Relaxed structures: CdSiN2

Films of CdSiN2 with (010) faces were cut to different thicknesses. Each has the bulk's composition, and bare surfaces. Indices refer to the conventional cell of the ordered crystal (Pna21). The in-plane lattice was held at the bulk's, and all atoms relaxed.

CdSiN2 (Pna21), relaxed in HSE06 (our DFT code):
{"group": "Pna2_1", "cell": {"a": 5.383, "b": 6.692, "c": 5.242}, "sites": [["Cd", "4a", 0.0774, 0.1238, 0.9994], ["N", "4a", 0.038, 0.5809, 0.3303], ["N", "4a", 0.1243, 0.169, 0.4261], ["Si", "4a", 0.0629, 0.625, 0.0028]]}

CdSiN2 (Pna21), relaxed in PBEsol (our DFT code):
{"group": "Pna2_1", "cell": {"a": 5.382, "b": 6.672, "c": 5.251}, "sites": [["Cd", "4a", 0.0769, 0.1244, 0.0007], ["N", "4a", 0.0396, 0.5822, 0.331], ["N", "4a", 0.1226, 0.1676, 0.4244], ["Si", "4a", 0.0639, 0.6248, 0.0027]]}

CdSiN2 (Pna21), relaxed in LDA (CP2K):
{"group": "Pna2_1", "cell": {"a": 5.344, "b": 6.632, "c": 5.226}, "sites": [["Cd", "4a", 0.0754, 0.1247, 0.0015], ["N", "4a", 0.04, 0.5815, 0.3301], ["N", "4a", 0.1233, 0.1682, 0.4245], ["Si", "4a", 0.0634, 0.6247, 0.0026]]}

The (010) surface of CdSiN2 (Pna21), 6.7 Å film, relaxed in HSE06 (our DFT code):
16
Lattice="5.2417 0 0 0 5.3832 0 0 0 18.5729" pbc="T T F"
N 0.41 0.664 6.432
Cd 2.551 0.564 6.694
Si 5.169 2.075 7.136
N 3.559 2.499 7.13
N 0.928 2.948 8.174
Cd 5.221 4.919 8.3
Si 2.646 3.085 8.471
N 3.011 4.78 8.698
N 3.011 2.088 9.874
Si 2.646 0.394 10.102
Cd 5.221 2.227 10.273
N 0.928 0.256 10.399
Si 5.169 4.767 11.437
N 3.559 5.19 11.443
Cd 2.551 3.255 11.879
N 0.41 3.355 12.141

The (010) surface of CdSiN2 (Pna21), 6.7 Å film, relaxed in PBEsol (our DFT code):
16
Lattice="5.2512 0 0 0 5.3817 0 0 0 18.5729" pbc="T T F"
N 0.414 0.641 6.43
Cd 2.543 0.565 6.732
Si 5.179 2.065 7.142
N 3.56 2.496 7.116
N 0.929 2.96 8.182
Cd 5.23 4.929 8.315
Si 2.655 3.088 8.465
N 3.031 4.783 8.698
N 3.031 2.093 9.875
Si 2.655 0.398 10.108
Cd 5.23 2.238 10.258
N 0.929 0.269 10.391
Si 5.179 4.756 11.431
N 3.56 5.186 11.457
Cd 2.543 3.255 11.841
N 0.414 3.332 12.143

The (010) surface of CdSiN2 (Pna21), 6.7 Å film, relaxed in r2SCAN (our DFT code):
16
Lattice="5.2495 0 0 0 5.3792 0 0 0 18.5729" pbc="T T F"
N 0.404 0.656 6.415
Cd 2.558 0.55 6.691
Si 5.178 2.076 7.12
N 3.566 2.503 7.123
N 0.934 2.945 8.162
Cd 5.231 4.925 8.307
Si 2.65 3.084 8.464
N 3.012 4.776 8.705
N 3.012 2.087 9.868
Si 2.65 0.394 10.109
Cd 5.231 2.236 10.266
N 0.934 0.256 10.411
Si 5.178 4.766 11.453
N 3.566 5.193 11.45
Cd 2.558 3.239 11.882
N 0.404 3.346 12.158

The (010) surface of CdSiN2 (Pna21), 6.7 Å film, relaxed in LDA (CP2K):
16
Lattice="5.2262 0 0 0 5.344 0 0 0 18.5729" pbc="T T F"
N 0.412 0.648 6.452
Cd 2.537 0.529 6.743
Si 5.154 2.065 7.14
N 3.545 2.471 7.138
N 0.923 2.945 8.18
Cd 5.204 4.911 8.335
Si 2.638 3.064 8.465
N 3.013 4.744 8.709
N 3.013 2.072 9.864
Si 2.638 0.392 10.108
Cd 5.204 2.239 10.238
N 0.923 0.273 10.393
Si 5.154 4.737 11.433
N 3.545 5.143 11.435
Cd 2.537 3.201 11.83
N 0.412 3.32 12.12

The (010) surface of CdSiN2 (Pna21), 10.0 Å film, relaxed in HSE06 (our DFT code):
24
Lattice="5.2417 0 0 0 5.3832 0 0 0 21.9088" pbc="T T F"
N 0.401 0.591 6.459
Cd 2.548 0.496 6.702
Si 5.16 2.027 7.107
N 3.55 2.454 7.091
N 0.922 2.914 8.139
Si 2.643 3.038 8.431
Cd 5.232 4.905 8.396
N 3.01 4.718 8.718
N 3.015 2.022 9.822
Si 2.613 0.332 10.109
Cd 0.012 2.255 10.172
N 0.896 0.197 10.412
N 3.516 5.186 11.497
Cd 2.633 3.128 11.737
Si 5.234 5.051 11.8
N 0.394 3.361 12.087
N 0.389 0.665 13.19
Cd 2.611 0.479 13.513
Si 0.022 2.345 13.477
N 3.543 2.469 13.769
N 0.929 2.929 14.818
Si 2.54 3.356 14.801
Cd 5.169 4.888 15.206
N 3.022 4.792 15.45

The (010) surface of CdSiN2 (Pna21), 10.0 Å film, relaxed in PBEsol (our DFT code):
24
Lattice="5.2512 0 0 0 5.3817 0 0 0 21.9088" pbc="T T F"
N 0.402 0.564 6.46
Cd 2.537 0.497 6.744
Si 5.169 2.012 7.12
N 3.55 2.447 7.086
N 0.923 2.922 8.151
Si 2.652 3.039 8.435
Cd 5.239 4.907 8.408
N 3.03 4.721 8.72
N 3.032 2.027 9.833
Si 2.621 0.335 10.114
Cd 0.008 2.262 10.167
N 0.895 0.207 10.403
N 3.521 5.175 11.506
Cd 2.633 3.119 11.742
Si 5.247 5.046 11.794
N 0.406 3.354 12.076
N 0.404 0.66 13.189
Cd 2.613 0.474 13.5
Si 0.026 2.342 13.474
N 3.549 2.459 13.757
N 0.925 2.935 14.823
Si 2.543 3.37 14.789
Cd 5.163 4.884 15.165
N 3.027 4.818 15.449

The (010) surface of CdSiN2 (Pna21), 10.0 Å film, relaxed in r2SCAN (our DFT code):
24
Lattice="5.2495 0 0 0 5.3792 0 0 0 21.9088" pbc="T T F"
N 0.393 0.579 6.436
Cd 2.554 0.479 6.691
Si 5.17 2.023 7.087
N 3.558 2.455 7.08
N 0.928 2.908 8.121
Si 2.647 3.034 8.42
Cd 5.241 4.906 8.393
N 3.012 4.711 8.717
N 3.016 2.019 9.812
Si 2.616 0.33 10.107
Cd 0.013 2.265 10.166
N 0.9 0.195 10.415
N 3.524 5.185 11.494
Cd 2.638 3.115 11.742
Si 5.241 5.049 11.802
N 0.391 3.361 12.096
N 0.387 0.668 13.191
Cd 2.616 0.474 13.516
Si 0.022 2.346 13.489
N 3.553 2.471 13.788
N 0.933 2.925 14.829
Si 2.545 3.356 14.822
Cd 5.179 4.9 15.217
N 3.018 4.8 15.473

The (010) surface of CdSiN2 (Pna21), 10.0 Å film, relaxed in LDA (CP2K):
24
Lattice="5.2262 0 0 0 5.344 0 0 0 21.9088" pbc="T T F"
N 0.4 0.567 6.492
Cd 2.531 0.462 6.76
Si 5.146 2.006 7.129
N 3.538 2.421 7.118
N 0.919 2.901 8.161
Si 2.635 3.013 8.444
Cd 5.212 4.881 8.433
N 3.014 4.68 8.738
N 3.015 2.008 9.834
Si 2.608 0.33 10.119
Cd 0.002 2.258 10.17
N 0.895 0.209 10.412
N 3.508 5.135 11.497
Cd 2.615 3.086 11.739
Si 5.221 5.015 11.79
N 0.402 3.336 12.075
N 0.4 0.664 13.171
Cd 2.599 0.463 13.476
Si 0.022 2.332 13.465
N 3.532 2.443 13.748
N 0.924 2.923 14.791
Si 2.533 3.338 14.78
Cd 5.144 4.882 15.149
N 3.013 4.777 15.417

The (010) surface of CdSiN2 (Pna21), 13.3 Å film, relaxed in HSE06 (our DFT code):
32
Lattice="5.2417 0 0 0 5.3832 0 0 0 25.2446" pbc="T T F"
N 0.4 0.622 6.445
Cd 2.546 0.525 6.693
Si 5.16 2.052 7.105
N 3.549 2.477 7.096
N 0.921 2.937 8.14
Si 2.642 3.064 8.436
Cd 5.229 4.927 8.376
N 3.01 4.746 8.706
N 3.009 2.053 9.831
Si 2.61 0.359 10.094
Cd 0.009 2.285 10.174
N 0.892 0.219 10.39
N 3.516 5.2 11.477
Cd 2.631 3.136 11.791
Si 5.233 5.07 11.771
N 0.394 3.393 12.096
N 0.394 0.701 13.149
Cd 2.631 0.444 13.454
Si 5.233 2.379 13.473
N 3.516 2.508 13.768
N 0.892 2.911 14.855
Cd 0.009 4.977 15.07
Si 2.61 3.051 15.151
N 3.009 4.745 15.413
N 3.01 2.055 16.538
Si 2.642 0.372 16.809
Cd 5.229 2.236 16.869
N 0.921 0.245 17.104
Si 5.16 4.744 18.139
N 3.549 5.169 18.149
Cd 2.546 3.216 18.552
N 0.4 3.313 18.799

The (010) surface of CdSiN2 (Pna21), 13.3 Å film, relaxed in PBEsol (our DFT code):
32
Lattice="5.2512 0 0 0 5.3817 0 0 0 25.2446" pbc="T T F"
N 0.4 0.596 6.452
Cd 2.534 0.529 6.738
Si 5.167 2.039 7.122
N 3.548 2.472 7.095
N 0.921 2.947 8.158
Si 2.649 3.067 8.444
Cd 5.235 4.932 8.394
N 3.028 4.752 8.713
N 3.025 2.061 9.847
Si 2.617 0.364 10.105
Cd 0.004 2.291 10.173
N 0.892 0.23 10.389
N 3.521 5.191 11.49
Cd 2.632 3.131 11.796
Si 5.245 5.066 11.774
N 0.407 3.385 12.087
N 0.407 0.694 13.157
Cd 2.632 0.44 13.449
Si 5.245 2.375 13.471
N 3.521 2.5 13.755
N 0.892 2.921 14.856
Si 2.617 3.055 15.139
Cd 0.004 4.982 15.072
N 3.025 4.752 15.398
N 3.028 2.061 16.531
Si 2.649 0.376 16.801
Cd 5.235 2.241 16.851
N 0.921 0.256 17.087
Si 5.167 4.73 18.122
N 3.548 5.163 18.149
Cd 2.534 3.219 18.506
N 0.4 3.287 18.793

The (010) surface of CdSiN2 (Pna21), 13.3 Å film, relaxed in r2SCAN (our DFT code):
32
Lattice="5.2495 0 0 0 5.3792 0 0 0 25.2446" pbc="T T F"
N 0.393 0.612 6.417
Cd 2.552 0.51 6.676
Si 5.169 2.051 7.079
N 3.557 2.48 7.078
N 0.927 2.933 8.116
Si 2.646 3.062 8.418
Cd 5.238 4.931 8.367
N 3.011 4.742 8.7
N 3.01 2.053 9.816
Si 2.613 0.359 10.087
Cd 0.01 2.295 10.162
N 0.896 0.218 10.388
N 3.524 5.2 11.468
Cd 2.636 3.124 11.789
Si 5.24 5.07 11.768
N 0.392 3.393 12.098
N 0.392 0.704 13.147
Cd 2.636 0.434 13.456
Si 5.24 2.38 13.477
N 3.524 2.511 13.777
N 0.896 2.908 14.856
Cd 0.01 4.985 15.083
Si 2.613 3.049 15.158
N 3.01 4.742 15.429
N 3.011 2.053 16.545
Si 2.646 0.372 16.827
Cd 5.238 2.241 16.878
N 0.927 0.243 17.128
Si 5.169 4.741 18.166
N 3.557 5.17 18.166
Cd 2.552 3.2 18.569
N 0.393 3.301 18.828

The (010) surface of CdSiN2 (Pna21), 13.3 Å film, relaxed in LDA (CP2K):
32
Lattice="5.2262 0 0 0 5.344 0 0 0 25.2446" pbc="T T F"
N 0.398 0.6 6.494
Cd 2.529 0.494 6.766
Si 5.144 2.036 7.141
N 3.536 2.448 7.136
N 0.917 2.927 8.176
Cd 5.209 4.908 8.429
Si 2.633 3.042 8.462
N 3.012 4.713 8.741
N 3.008 2.044 9.857
Si 2.605 0.36 10.12
Cd 5.224 2.287 10.184
N 0.891 0.234 10.407
N 3.508 5.154 11.492
Cd 2.615 3.101 11.801
Si 5.22 5.036 11.778
N 0.404 3.368 12.094
N 0.404 0.696 13.15
Cd 2.615 0.429 13.444
Si 5.22 2.364 13.467
N 3.508 2.482 13.752
N 0.891 2.906 14.838
Si 2.605 3.033 15.124
Cd 5.224 4.959 15.061
N 3.008 4.716 15.388
N 3.012 2.041 16.504
Si 2.633 0.37 16.782
Cd 5.209 2.236 16.816
N 0.917 0.255 17.068
Si 5.144 4.708 18.104
N 3.536 5.12 18.109
Cd 2.529 3.166 18.479
N 0.398 3.272 18.751

The (010) surface of CdSiN2 (Pna21), 16.7 Å film, relaxed in HSE06 (our DFT code):
40
Lattice="5.2417 0 0 0 5.3832 0 0 0 28.5805" pbc="T T F"
N 0.399 0.594 6.443
Cd 2.545 0.498 6.689
Si 5.158 2.027 7.099
N 3.548 2.452 7.088
N 0.92 2.912 8.133
Si 2.641 3.038 8.429
Cd 5.228 4.902 8.375
N 3.009 4.719 8.704
N 3.009 2.025 9.822
Si 2.609 0.333 10.091
Cd 0.007 2.257 10.165
N 0.891 0.194 10.391
N 3.515 5.177 11.476
Cd 2.629 3.111 11.774
Si 5.232 5.045 11.773
N 0.395 3.365 12.084
N 0.39 0.67 13.156
Cd 2.629 0.414 13.456
Si 5.231 2.352 13.458
N 3.514 2.487 13.747
N 0.893 2.897 14.833
Si 2.61 3.031 15.123
Cd 0.008 4.969 15.125
N 3.011 4.713 15.424
N 3.016 2.019 16.497
Si 2.611 0.339 16.807
Cd 0.008 2.272 16.807
N 0.894 0.206 17.105
N 3.512 5.189 18.19
Cd 2.628 3.126 18.415
Si 5.23 5.051 18.489
N 0.388 3.358 18.759
N 0.388 0.664 19.877
Cd 2.608 0.481 20.206
Si 0.02 2.346 20.152
N 3.541 2.471 20.447
N 0.927 2.931 21.493
Si 2.537 3.357 21.481
Cd 5.166 4.885 21.891
N 3.02 4.789 22.138

The (010) surface of CdSiN2 (Pna21), 16.7 Å film, relaxed in PBEsol (our DFT code):
40
Lattice="5.2512 0 0 0 5.3817 0 0 0 28.5805" pbc="T T F"
N 0.398 0.568 6.455
Cd 2.533 0.5 6.741
Si 5.165 2.012 7.121
N 3.547 2.446 7.093
N 0.919 2.921 8.155
Si 2.648 3.04 8.442
Cd 5.235 4.906 8.398
N 3.026 4.724 8.715
N 3.024 2.033 9.843
Si 2.616 0.337 10.107
Cd 0.002 2.263 10.169
N 0.891 0.204 10.394
N 3.519 5.166 11.494
Cd 2.63 3.105 11.785
Si 5.244 5.039 11.78
N 0.407 3.355 12.081
N 0.402 0.66 13.169
Cd 2.629 0.411 13.455
Si 5.243 2.346 13.461
N 3.519 2.476 13.741
N 0.894 2.905 14.839
Si 2.618 3.035 15.119
Cd 0.004 4.971 15.125
N 3.028 4.721 15.411
N 3.033 2.027 16.5
Si 2.618 0.343 16.8
Cd 0.004 2.276 16.795
N 0.894 0.216 17.087
N 3.516 5.177 18.186
Cd 2.627 3.119 18.412
Si 5.241 5.045 18.473
N 0.398 3.349 18.737
N 0.401 0.657 19.865
Si 0.022 2.342 20.139
Cd 2.609 0.476 20.182
N 3.545 2.461 20.425
N 0.921 2.936 21.488
Si 2.54 3.369 21.459
Cd 5.159 4.882 21.839
N 3.024 4.814 22.126

The (010) surface of CdSiN2 (Pna21), 16.7 Å film, relaxed in r2SCAN (our DFT code):
40
Lattice="5.2495 0 0 0 5.3792 0 0 0 28.5805" pbc="T T F"
N 0.392 0.583 6.408
Cd 2.551 0.482 6.667
Si 5.167 2.024 7.067
N 3.555 2.453 7.065
N 0.926 2.906 8.104
Si 2.645 3.034 8.406
Cd 5.237 4.904 8.36
N 3.01 4.714 8.691
N 3.009 2.023 9.801
Si 2.612 0.331 10.079
Cd 0.008 2.266 10.147
N 0.896 0.192 10.383
N 3.523 5.175 11.461
Cd 2.634 3.098 11.767
Si 5.239 5.042 11.764
N 0.393 3.363 12.08
N 0.387 0.67 13.148
Cd 2.634 0.404 13.451
Si 5.238 2.351 13.456
N 3.523 2.487 13.751
N 0.898 2.892 14.83
Si 2.614 3.028 15.125
Cd 0.009 4.976 15.129
N 3.012 4.709 15.432
N 3.017 2.016 16.5
Si 2.614 0.337 16.816
Cd 0.009 2.281 16.814
N 0.899 0.204 17.119
N 3.52 5.187 18.198
Cd 2.633 3.113 18.433
Si 5.237 5.048 18.502
N 0.384 3.356 18.779
N 0.386 0.665 19.889
Cd 2.612 0.475 20.22
Si 0.02 2.345 20.175
N 3.551 2.473 20.477
N 0.931 2.926 21.515
Si 2.543 3.355 21.513
Cd 5.176 4.897 21.914
N 3.016 4.796 22.172

The (010) surface of CdSiN2 (Pna21), 16.7 Å film, relaxed in LDA (CP2K):
40
Lattice="5.2262 0 0 0 5.344 0 0 0 28.5805" pbc="T T F"
N 0.397 0.571 6.506
Cd 2.527 0.466 6.778
N 3.534 2.42 7.144
Si 5.143 2.008 7.15
N 0.916 2.9 8.185
Cd 5.208 4.88 8.443
Si 2.632 3.013 8.471
N 3.011 4.683 8.753
N 3.007 2.013 9.863
Si 2.603 0.332 10.132
Cd 5.222 2.257 10.191
N 0.89 0.206 10.422
N 3.507 5.128 11.506
Cd 2.613 3.075 11.8
Si 5.219 5.007 11.795
N 0.404 3.336 12.098
N 0.399 0.66 13.172
Cd 2.612 0.4 13.458
Si 5.218 2.333 13.468
N 3.506 2.457 13.748
N 0.893 2.887 14.832
Si 2.605 3.011 15.113
Cd 5.225 4.944 15.123
N 3.012 4.684 15.408
N 3.017 2.008 16.482
Si 2.606 0.337 16.786
Cd 5.226 2.269 16.78
N 0.894 0.216 17.075
N 3.503 5.138 18.158
Cd 2.609 3.087 18.39
Si 5.216 5.012 18.448
N 0.394 3.331 18.717
N 0.398 0.661 19.828
Cd 2.595 0.464 20.138
Si 0.019 2.331 20.11
N 3.529 2.444 20.396
N 0.921 2.924 21.437
Si 2.53 3.336 21.43
Cd 5.14 4.878 21.803
N 3.01 4.773 22.075
